Relaxed structures: YBiS

In YBiS, a fraction x of the Bi atoms was replaced by P. Every composition used one cell of 12 atoms with 4 of these sites, and the atoms and the lattice relaxed.

YBiS (P4/nmm), relaxed in r2SCAN (our DFT code):
{"group": "P4/nmm", "origin": 2, "cell": {"a": 4.2, "c": 8.704}, "sites": [["Bi", "2a", 0.25, 0.75, 0], ["S", "2c", 0.25, 0.25, 0.6249], ["Y", "2c", 0.25, 0.25, 0.3145]]}

YBiS (P4/nmm), relaxed in SG4 (VASP):
{"group": "P4/nmm", "origin": 2, "cell": {"a": 4.153, "c": 8.545}, "sites": [["Bi", "2a", 0.25, 0.75, 0], ["S", "2c", 0.25, 0.25, 0.6286], ["Y", "2c", 0.25, 0.25, 0.3159]]}

YBiS (P4/nmm), relaxed in HSE06 (our DFT code):
{"group": "P4/nmm", "origin": 2, "cell": {"a": 4.186, "c": 8.659}, "sites": [["Bi", "2a", 0.25, 0.75, 0], ["S", "2c", 0.25, 0.25, 0.6254], ["Y", "2c", 0.25, 0.25, 0.3143]]}

Y4Bi3PS4 (I-42m), relaxed in PBEsol (our DFT code):
{"group": "I-42m", "cell": {"a": 5.709, "c": 17.024}, "sites": [["Bi", "2b", 0, 0, 0.5], ["Bi", "4c", 0, 0.5, 0], ["P", "2a", 0, 0, 0], ["S", "8i", 0.2498, 0.2498, 0.8138], ["Y", "8i", 0.2409, 0.2409, 0.1546]]}

Y4Bi3PS4 (I-42m), relaxed in SG4 (VASP):
{"group": "I-42m", "cell": {"a": 5.699, "c": 16.97}, "sites": [["Bi", "2b", 0, 0, 0.5], ["Bi", "4c", 0, 0.5, 0], ["P", "2a", 0, 0, 0], ["S", "8i", 0.2498, 0.2498, 0.3142], ["Y", "8i", 0.2408, 0.2408, 0.1546]]}

Y4Bi3PS4 (I-42m), relaxed in r2SCAN+D3(BJ)-ATM (our DFT code):
{"group": "I-42m", "cell": {"a": 5.745, "c": 17.191}, "sites": [["Bi", "2b", 0, 0, 0.5], ["Bi", "4c", 0, 0.5, 0], ["P", "2a", 0, 0, 0], ["S", "8i", 0.2492, 0.2492, 0.813], ["Y", "8i", 0.2412, 0.2412, 0.154]]}

Y4Bi3PS4 (I-42m), relaxed in HSE06 (our DFT code):
{"group": "I-42m", "cell": {"a": 5.748, "c": 17.191}, "sites": [["Bi", "2b", 0, 0, 0.5], ["Bi", "4c", 0, 0.5, 0], ["P", "2a", 0, 0, 0], ["S", "8i", 0.2488, 0.2488, 0.8129], ["Y", "8i", 0.2409, 0.2409, 0.154]]}

Y2BiPS2 (P-4m2), relaxed in r2SCAN (our DFT code):
{"group": "P-4m2", "cell": {"a": 3.933, "c": 8.63}, "sites": [["Bi", "1b", 0.5, 0.5, 0], ["P", "1a", 0, 0, 0], ["S", "2g", 0, 0.5, 0.3745], ["Y", "2g", 0, 0.5, 0.6984]]}

Y2BiPS2 (P-4m2), relaxed in PBEsol (our DFT code):
{"group": "P-4m2", "cell": {"a": 3.891, "c": 8.503}, "sites": [["Bi", "1b", 0.5, 0.5, 0], ["P", "1a", 0, 0, 0], ["S", "2g", 0, 0.5, 0.3732], ["Y", "2g", 0, 0.5, 0.6979]]}

Y2BiPS2 (P-4m2), relaxed in SG4 (VASP):
{"group": "P-4m2", "cell": {"a": 3.883, "c": 8.477}, "sites": [["Bi", "1b", 0.5, 0.5, 0], ["P", "1a", 0, 0, 0], ["S", "2g", 0, 0.5, 0.3728], ["Y", "2g", 0, 0.5, 0.6979]]}

Y2BiPS2 (P-4m2), relaxed in r2SCAN+D3(BJ)-ATM (our DFT code):
{"group": "P-4m2", "cell": {"a": 3.918, "c": 8.585}, "sites": [["Bi", "1b", 0.5, 0.5, 0], ["P", "1a", 0, 0, 0], ["S", "2g", 0, 0.5, 0.3741], ["Y", "2g", 0, 0.5, 0.6986]]}

Y2BiPS2 (P-4m2), relaxed in HSE06 (our DFT code):
{"group": "P-4m2", "cell": {"a": 3.918, "c": 8.585}, "sites": [["Bi", "1b", 0.5, 0.5, 0], ["P", "1a", 0, 0, 0], ["S", "2g", 0, 0.5, 0.3742], ["Y", "2g", 0, 0.5, 0.6988]]}

Y4BiP3S4 (I-42m), unstable to distortion according to a learned potential, relaxed in PBEsol (our DFT code):
{"group": "I-42m", "cell": {"a": 5.356, "c": 16.792}, "sites": [["Bi", "2b", 0, 0, 0.5], ["P", "2a", 0, 0, 0], ["P", "4c", 0, 0.5, 0], ["S", "8i", 0.2462, 0.2462, 0.6869], ["Y", "8i", 0.2417, 0.2417, 0.8543]]}

Y4BiP3S4 (I-42m), unstable to distortion according to a learned potential, relaxed in SG4 (VASP):
{"group": "I-42m", "cell": {"a": 5.342, "c": 16.74}, "sites": [["Bi", "2b", 0, 0, 0.5], ["P", "2a", 0, 0, 0], ["P", "4c", 0, 0.5, 0], ["S", "8i", 0.2459, 0.2459, 0.6868], ["Y", "8i", 0.2415, 0.2415, 0.8543]]}

Y4BiP3S4 (I-42m), unstable to distortion according to a learned potential, relaxed in r2SCAN+D3(BJ)-ATM (our DFT code):
{"group": "I-42m", "cell": {"a": 5.396, "c": 16.966}, "sites": [["Bi", "2b", 0, 0, 0.5], ["P", "2a", 0, 0, 0], ["P", "4c", 0, 0.5, 0], ["S", "8i", 0.2469, 0.2469, 0.687], ["Y", "8i", 0.2422, 0.2422, 0.8542]]}

Y4BiP3S4 (I-42m), unstable to distortion according to a learned potential, relaxed in HSE06 (our DFT code):
{"group": "I-42m", "cell": {"a": 5.393, "c": 16.963}, "sites": [["Bi", "2b", 0, 0, 0.5], ["P", "2a", 0, 0, 0], ["P", "4c", 0, 0.5, 0], ["S", "8i", 0.2469, 0.2469, 0.687], ["Y", "8i", 0.2421, 0.2421, 0.8543]]}

YPS (P4/nmm), relaxed in r2SCAN (our DFT code):
{"group": "P4/nmm", "origin": 2, "cell": {"a": 3.702, "c": 8.497}, "sites": [["P", "2a", 0.25, 0.75, 0], ["S", "2c", 0.25, 0.25, 0.374], ["Y", "2c", 0.25, 0.25, 0.7192]]}

YPS (P4/nmm), relaxed in PBEsol (our DFT code):
{"group": "P4/nmm", "origin": 2, "cell": {"a": 3.656, "c": 8.368}, "sites": [["P", "2a", 0.25, 0.75, 0], ["S", "2c", 0.25, 0.25, 0.3753], ["Y", "2c", 0.25, 0.25, 0.7198]]}

YPS (P4/nmm), relaxed in SG4 (VASP):
{"group": "P4/nmm", "origin": 2, "cell": {"a": 3.644, "c": 8.346}, "sites": [["P", "2a", 0.25, 0.75, 0], ["S", "2c", 0.25, 0.25, 0.3754], ["Y", "2c", 0.25, 0.25, 0.7202]]}

YPS (P4/nmm), relaxed in r2SCAN+D3(BJ)-ATM (our DFT code):
{"group": "P4/nmm", "origin": 2, "cell": {"a": 3.688, "c": 8.456}, "sites": [["P", "2a", 0.25, 0.75, 0], ["S", "2c", 0.25, 0.25, 0.6257], ["Y", "2c", 0.25, 0.25, 0.2807]]}

YPS (P4/nmm), relaxed in HSE06 (our DFT code):
{"group": "P4/nmm", "origin": 2, "cell": {"a": 3.684, "c": 8.455}, "sites": [["P", "2a", 0.25, 0.75, 0], ["S", "2c", 0.25, 0.25, 0.6258], ["Y", "2c", 0.25, 0.25, 0.2804]]}
